Relaxed structures: W2S3Se

Hydrostatic pressure was applied to W2S3Se. The atoms and the lattice relaxed at each pressure.

W2S3Se (P3m1), relaxed in LDA (GPAW):
{"group": "P3m1", "cell": {"a": 3.154, "c": 12.281}, "sites": [["S", "1b", "1/3", "2/3", 0.6175], ["S", "1c", "2/3", "1/3", 0.1265], ["S", "1c", "2/3", "1/3", 0.3788], ["Se", "1b", "1/3", "2/3", 0.8821], ["W", "1b", "1/3", "2/3", 0.2526], ["W", "1c", "2/3", "1/3", 0.7426]]}

W2S3Se (P3m1), at 1.5 GPa, relaxed in PBE+D3(BJ) (VASP):
{"group": "P3m1", "cell": {"a": 3.171, "c": 12.085}, "sites": [["S", "1b", "1/3", "2/3", 0.6139], ["S", "1c", "2/3", "1/3", 0.123], ["S", "1c", "2/3", "1/3", 0.3821], ["Se", "1b", "1/3", "2/3", 0.886], ["W", "1b", "1/3", "2/3", 0.2525], ["W", "1c", "2/3", "1/3", 0.7425]]}

W2S3Se (P3m1), at 1.5 GPa, relaxed in LDA (GPAW):
{"group": "P3m1", "cell": {"a": 3.142, "c": 12.045}, "sites": [["S", "1b", "1/3", "2/3", 0.6148], ["S", "1c", "2/3", "1/3", 0.1238], ["S", "1c", "2/3", "1/3", 0.3814], ["Se", "1b", "1/3", "2/3", 0.8849], ["W", "1b", "1/3", "2/3", 0.2526], ["W", "1c", "2/3", "1/3", 0.7425]]}

W2S3Se (P3m1), at 3 GPa, relaxed in PBE+D3(BJ) (VASP):
{"group": "P3m1", "cell": {"a": 3.158, "c": 11.933}, "sites": [["S", "1b", "1/3", "2/3", 0.6121], ["S", "1c", "2/3", "1/3", 0.1213], ["S", "1c", "2/3", "1/3", 0.3839], ["Se", "1b", "1/3", "2/3", 0.8879], ["W", "1b", "1/3", "2/3", 0.2525], ["W", "1c", "2/3", "1/3", 0.7424]]}

W2S3Se (P3m1), at 3 GPa, relaxed in LDA (GPAW):
{"group": "P3m1", "cell": {"a": 3.13, "c": 11.882}, "sites": [["S", "1b", "1/3", "2/3", 0.6128], ["S", "1c", "2/3", "1/3", 0.122], ["S", "1c", "2/3", "1/3", 0.3833], ["Se", "1b", "1/3", "2/3", 0.8869], ["W", "1b", "1/3", "2/3", 0.2526], ["W", "1c", "2/3", "1/3", 0.7424]]}

W2S3Se (P3m1), at 4.5 GPa, relaxed in PBE+D3(BJ) (VASP):
{"group": "P3m1", "cell": {"a": 3.146, "c": 11.813}, "sites": [["S", "1b", "1/3", "2/3", 0.6106], ["S", "1c", "2/3", "1/3", 0.1198], ["S", "1c", "2/3", "1/3", 0.3853], ["Se", "1b", "1/3", "2/3", 0.8894], ["W", "1b", "1/3", "2/3", 0.2525], ["W", "1c", "2/3", "1/3", 0.7423]]}

W2S3Se (P3m1), at 4.5 GPa, relaxed in LDA (GPAW):
{"group": "P3m1", "cell": {"a": 3.119, "c": 11.757}, "sites": [["S", "1b", "1/3", "2/3", 0.6113], ["S", "1c", "2/3", "1/3", 0.1205], ["S", "1c", "2/3", "1/3", 0.3849], ["Se", "1b", "1/3", "2/3", 0.8885], ["W", "1b", "1/3", "2/3", 0.2526], ["W", "1c", "2/3", "1/3", 0.7424]]}
